Relaxed structures: SrSeO4

Films of SrSeO4 were cut with (001) or (100) faces. Each has the bulk's composition, and bare surfaces. Indices refer to the conventional cell of the ordered crystal (Cmcm). The in-plane lattice was held at the bulk's, and all atoms relaxed.

SrSeO4 (Cmcm), relaxed in HSE06:
{"group": "Cmcm", "cell": {"a": 7.535, "b": 6.739, "c": 7.582}, "sites": [["O", "8f", 0, 0.1972, 0.5792], ["O", "8g", 0.1739, 0.4909, 0.75], ["Se", "4c", 0, 0.3456, 0.75], ["Sr", "4c", 0, 0.1497, 0.25]]}

SrSeO4 (Cmcm), relaxed in PBEsol:
{"group": "Cmcm", "cell": {"a": 7.478, "b": 6.669, "c": 7.556}, "sites": [["O", "8f", 0, 0.1955, 0.5772], ["O", "8g", 0.1769, 0.4974, 0.75], ["Se", "4c", 0, 0.348, 0.75], ["Sr", "4c", 0, 0.1485, 0.25]]}

SrSeO4 (Cmcm), relaxed in r2SCAN:
{"group": "Cmcm", "cell": {"a": 7.491, "b": 6.701, "c": 7.565}, "sites": [["O", "8f", 0, 0.199, 0.578], ["O", "8g", 0.1758, 0.4963, 0.75], ["Se", "4c", 0, 0.349, 0.75], ["Sr", "4c", 0, 0.148, 0.25]]}

SrSeO4 (Cmcm), relaxed in r2SCAN+D3(BJ)-ATM:
{"group": "Cmcm", "cell": {"a": 7.457, "b": 6.678, "c": 7.536}, "sites": [["O", "8f", 0, 0.2004, 0.5773], ["O", "8g", 0.1765, 0.4985, 0.75], ["Se", "4c", 0, 0.3507, 0.75], ["Sr", "4c", 0, 0.1467, 0.25]]}

The (001) surface of SrSeO4 (Cmcm), 11.3 Å film, relaxed in HSE06:
18
Lattice="5.0551 0.0074 0 -0.5687 5.023 0 0 0 23.1687" pbc="T T F"
O 0.819 0.918 6.51
O 3.166 1.591 7.714
Se 1.525 1.71 7.737
O 1.22 3.327 7.714
Sr 3.834 4.299 7.84
O 0.915 1.026 9.105
O 3.629 4.07 10.292
Sr 0.707 0.793 11.584
O 3.293 1.721 11.584
Se 2.962 3.321 11.584
O 1.334 3.468 11.584
O 3.629 4.07 12.877
O 0.915 1.026 14.064
Sr 3.834 4.299 15.328
Se 1.525 1.71 15.431
O 3.166 1.591 15.455
O 1.22 3.327 15.455
O 0.819 0.918 16.659

The (001) surface of SrSeO4 (Cmcm), 11.3 Å film, relaxed in PBEsol:
18
Lattice="5.0099 0 0 -0.571 4.9773 0 0 0 23.1687" pbc="T T F"
O 0.808 0.906 6.5
O 3.179 1.588 7.729
Se 1.516 1.7 7.747
O 1.216 3.339 7.729
Sr 3.792 4.252 7.854
O 0.891 0.999 9.125
O 3.595 4.031 10.282
Sr 0.689 0.773 11.584
O 3.245 1.648 11.584
Se 2.915 3.268 11.584
O 1.267 3.411 11.584
O 3.595 4.031 12.887
O 0.891 0.999 14.044
Sr 3.792 4.252 15.315
O 3.179 1.588 15.439
Se 1.516 1.7 15.421
O 1.216 3.339 15.439
O 0.808 0.906 16.669

The (001) surface of SrSeO4 (Cmcm), 11.3 Å film, relaxed in r2SCAN:
18
Lattice="5.0255 0.0079 0 -0.5649 4.9936 0 0 0 23.1687" pbc="T T F"
O 0.83 0.931 6.504
O 3.18 1.598 7.737
O 1.226 3.341 7.737
Se 1.528 1.713 7.751
Sr 3.811 4.273 7.841
O 0.907 1.017 9.118
O 3.594 4.029 10.285
Sr 0.686 0.769 11.584
O 3.253 1.666 11.584
Se 2.922 3.276 11.584
O 1.285 3.422 11.584
O 3.594 4.029 12.884
O 0.907 1.017 14.051
Sr 3.811 4.273 15.327
O 3.18 1.598 15.432
Se 1.528 1.713 15.417
O 1.226 3.341 15.432
O 0.83 0.931 16.665

The (001) surface of SrSeO4 (Cmcm), 11.3 Å film, relaxed in r2SCAN+D3(BJ)-ATM:
18
Lattice="5.0051 0.0104 0 -0.5601 4.9737 0 0 0 23.1687" pbc="T T F"
O 0.834 0.936 6.513
O 3.179 1.599 7.755
Se 1.527 1.713 7.766
O 1.227 3.341 7.755
Sr 3.799 4.26 7.851
O 0.904 1.014 9.129
O 3.573 4.006 10.285
Sr 0.675 0.757 11.584
O 3.232 1.644 11.584
Se 2.902 3.254 11.584
O 1.265 3.398 11.584
O 3.573 4.006 12.883
O 0.904 1.014 14.04
Sr 3.799 4.26 15.318
O 3.179 1.599 15.414
Se 1.527 1.713 15.403
O 1.227 3.341 15.414
O 0.834 0.936 16.655

The (100) surface of SrSeO4 (Cmcm), 11.2 Å film, relaxed in HSE06:
36
Lattice="7.5819 0 0 0 6.7403 0 0 0 23.1238" pbc="T T F"
O 1.895 0.08 6.548
O 5.686 6.66 6.548
O 4.406 2.085 7.628
O 6.967 2.085 7.628
O 0.615 4.656 7.628
O 3.176 4.656 7.628
Se 5.686 1.052 7.706
Se 1.895 5.688 7.706
Sr 1.895 2.291 7.862
Sr 5.686 4.449 7.862
O 5.686 0.221 9.128
O 1.895 6.519 9.128
O 1.895 3.287 10.249
O 5.686 3.454 10.249
Sr 5.686 1.035 11.562
O 0.599 1.316 11.562
O 3.192 1.316 11.562
Se 1.895 2.308 11.562
Se 5.686 4.432 11.562
O 4.39 5.424 11.562
O 6.983 5.424 11.562
Sr 1.895 5.705 11.562
O 1.895 3.287 12.875
O 5.686 3.454 12.875
O 5.686 0.221 13.996
O 1.895 6.519 13.996
Sr 1.895 2.291 15.262
Sr 5.686 4.449 15.262
Se 5.686 1.052 15.418
Se 1.895 5.688 15.418
O 4.406 2.085 15.495
O 6.967 2.085 15.495
O 0.615 4.656 15.495
O 3.176 4.656 15.495
O 1.895 0.08 16.575
O 5.686 6.66 16.575

The (100) surface of SrSeO4 (Cmcm), 11.2 Å film, relaxed in PBEsol:
36
Lattice="7.5565 0 0 0 6.6691 0 0 0 23.1238" pbc="T T F"
O 1.889 0.107 6.543
O 5.667 6.562 6.543
Se 5.667 1.023 7.726
O 4.377 2.077 7.66
O 6.958 2.077 7.66
O 0.598 4.592 7.66
O 3.18 4.592 7.66
Se 1.889 5.646 7.726
Sr 1.889 2.279 7.896
Sr 5.667 4.39 7.896
O 5.667 0.161 9.156
O 1.889 6.508 9.156
O 1.889 3.3 10.238
O 5.667 3.369 10.238
Sr 5.667 1.011 11.562
O 0.582 1.294 11.562
O 3.196 1.294 11.562
Se 1.889 2.304 11.562
Se 5.667 4.365 11.562
O 4.361 5.375 11.562
O 6.974 5.375 11.562
Sr 1.889 5.658 11.562
O 1.889 3.3 12.885
O 5.667 3.369 12.885
O 5.667 0.161 13.968
O 1.889 6.508 13.968
Sr 1.889 2.279 15.228
Sr 5.667 4.39 15.228
Se 5.667 1.023 15.398
Se 1.889 5.646 15.398
O 4.377 2.077 15.464
O 6.958 2.077 15.464
O 0.598 4.592 15.464
O 3.18 4.592 15.464
O 1.889 0.107 16.581
O 5.667 6.562 16.581

The (100) surface of SrSeO4 (Cmcm), 11.2 Å film, relaxed in r2SCAN:
36
Lattice="7.5656 0 0 0 6.7017 0 0 0 23.1238" pbc="T T F"
O 1.891 0.092 6.542
O 5.674 6.61 6.542
Se 5.674 1.024 7.724
O 4.388 2.066 7.662
O 6.961 2.066 7.662
O 0.605 4.636 7.662
O 3.178 4.636 7.662
Se 1.891 5.678 7.724
Sr 1.891 2.294 7.883
Sr 5.674 4.408 7.883
O 5.674 0.166 9.144
O 1.891 6.535 9.144
O 1.891 3.31 10.244
O 5.674 3.391 10.244
Sr 5.674 1.01 11.562
O 0.589 1.325 11.562
O 3.193 1.325 11.562
Se 1.891 2.324 11.562
Se 5.674 4.378 11.562
O 4.372 5.377 11.562
O 6.976 5.377 11.562
Sr 1.891 5.691 11.562
O 1.891 3.31 12.88
O 5.674 3.391 12.88
O 5.674 0.166 13.98
O 1.891 6.535 13.98
Sr 1.891 2.294 15.24
Sr 5.674 4.408 15.24
Se 5.674 1.024 15.4
Se 1.891 5.678 15.4
O 4.388 2.066 15.461
O 6.961 2.066 15.461
O 0.605 4.636 15.461
O 3.178 4.636 15.461
O 1.891 0.092 16.582
O 5.674 6.61 16.582

The (100) surface of SrSeO4 (Cmcm), 11.2 Å film, relaxed in r2SCAN+D3(BJ)-ATM:
36
Lattice="7.5356 0 0 0 6.6782 0 0 0 23.1238" pbc="T T F"
O 1.884 0.098 6.548
O 5.652 6.58 6.548
Se 5.652 1.01 7.736
O 4.367 2.052 7.68
O 6.937 2.052 7.68
O 0.599 4.626 7.68
O 3.169 4.626 7.68
Se 1.884 5.668 7.736
Sr 1.884 2.294 7.894
Sr 5.652 4.384 7.894
O 5.652 0.146 9.152
O 1.884 6.532 9.152
O 1.884 3.314 10.245
O 5.652 3.364 10.245
Sr 5.652 0.997 11.562
O 0.583 1.329 11.562
O 3.185 1.329 11.562
Se 1.884 2.328 11.562
Se 5.652 4.351 11.562
O 4.351 5.349 11.562
O 6.953 5.349 11.562
Sr 1.884 5.681 11.562
O 1.884 3.314 12.879
O 5.652 3.364 12.879
O 5.652 0.146 13.972
O 1.884 6.532 13.972
Sr 1.884 2.294 15.23
Sr 5.652 4.384 15.23
Se 5.652 1.01 15.387
O 4.367 2.052 15.444
O 6.937 2.052 15.444
O 0.599 4.626 15.444
O 3.169 4.626 15.444
Se 1.884 5.668 15.387
O 1.884 0.098 16.576
O 5.652 6.58 16.576
